Relaxed structures: InGa2AlSb4

In InGa2AlSb4, one Al atom in 5 was replaced by B or Si. All runs used one cell of 40 atoms, in which the atoms and the lattice relaxed.

B substituting for Al in InGa2AlSb4 (I-42m), 1 in 5, relaxed in r2SCAN:
{"group": "I-4", "cell": {"a": 13.866, "c": 12.377}, "sites": [["Al", "8g", 0.0976, 0.3003, 0.4986], ["B", "2a", 0, 0, 0], ["Ga", "2c", 0, 0.5, 0.25], ["Ga", "2d", 0, 0.5, 0.75], ["Ga", "8g", 0.096, 0.8042, 0.7583], ["Ga", "8g", 0.0991, 0.8036, 0.2426], ["In", "2b", 0, 0, 0.5], ["In", "8g", 0.1037, 0.2964, 0.9996], ["Sb", "8g", 0.043, 0.1293, 0.1127], ["Sb", "8g", 0.0467, 0.6543, 0.3666], ["Sb", "8g", 0.0525, 0.1562, 0.6308], ["Sb", "8g", 0.0544, 0.6473, 0.8731], ["Sb", "8g", 0.239, 0.2487, 0.3659]]}

B substituting for Al in InGa2AlSb4 (I-42m), 1 in 5, relaxed in PBEsol:
{"group": "I-4", "cell": {"a": 13.797, "c": 12.323}, "sites": [["Al", "8g", 0.0974, 0.3006, 0.4985], ["B", "2a", 0, 0, 0], ["Ga", "2c", 0, 0.5, 0.25], ["Ga", "2d", 0, 0.5, 0.75], ["Ga", "8g", 0.0956, 0.8045, 0.7588], ["Ga", "8g", 0.0988, 0.8038, 0.242], ["In", "2b", 0, 0, 0.5], ["In", "8g", 0.1044, 0.2961, 0.9996], ["Sb", "8g", 0.0428, 0.1288, 0.1119], ["Sb", "8g", 0.0472, 0.6544, 0.3662], ["Sb", "8g", 0.0526, 0.1561, 0.631], ["Sb", "8g", 0.0538, 0.6474, 0.8733], ["Sb", "8g", 0.2385, 0.2484, 0.3652]]}

Si substituting for Al in InGa2AlSb4 (I-42m), 1 in 5, relaxed in r2SCAN:
{"group": "I-4", "cell": {"a": 13.997, "c": 12.507}, "sites": [["Al", "8g", 0.0985, 0.3002, 0.4992], ["Ga", "2c", 0, 0.5, 0.25], ["Ga", "2d", 0, 0.5, 0.75], ["Ga", "8g", 0.0972, 0.7995, 0.7521], ["Ga", "8g", 0.1021, 0.8009, 0.249], ["In", "2b", 0, 0, 0.5], ["In", "8g", 0.102, 0.3002, 0.9977], ["Sb", "8g", 0.045, 0.6525, 0.3688], ["Sb", "8g", 0.0471, 0.142, 0.1265], ["Sb", "8g", 0.0521, 0.1563, 0.6292], ["Sb", "8g", 0.0558, 0.647, 0.8717], ["Sb", "8g", 0.2412, 0.2506, 0.3688], ["Si", "2a", 0, 0, 0]]}

Si substituting for Al in InGa2AlSb4 (I-42m), 1 in 5, relaxed in PBEsol:
{"group": "I-4", "cell": {"a": 13.935, "c": 12.458}, "sites": [["Al", "8g", 0.0983, 0.3002, 0.4992], ["Ga", "2c", 0, 0.5, 0.25], ["Ga", "2d", 0, 0.5, 0.75], ["Ga", "8g", 0.097, 0.7996, 0.7524], ["Ga", "8g", 0.1021, 0.801, 0.2487], ["In", "2b", 0, 0, 0.5], ["In", "8g", 0.1024, 0.3002, 0.9976], ["Sb", "8g", 0.0453, 0.6526, 0.3685], ["Sb", "8g", 0.0471, 0.1422, 0.1263], ["Sb", "8g", 0.0521, 0.156, 0.6293], ["Sb", "8g", 0.0555, 0.6469, 0.8718], ["Sb", "8g", 0.2409, 0.2503, 0.3685], ["Si", "2a", 0, 0, 0]]}
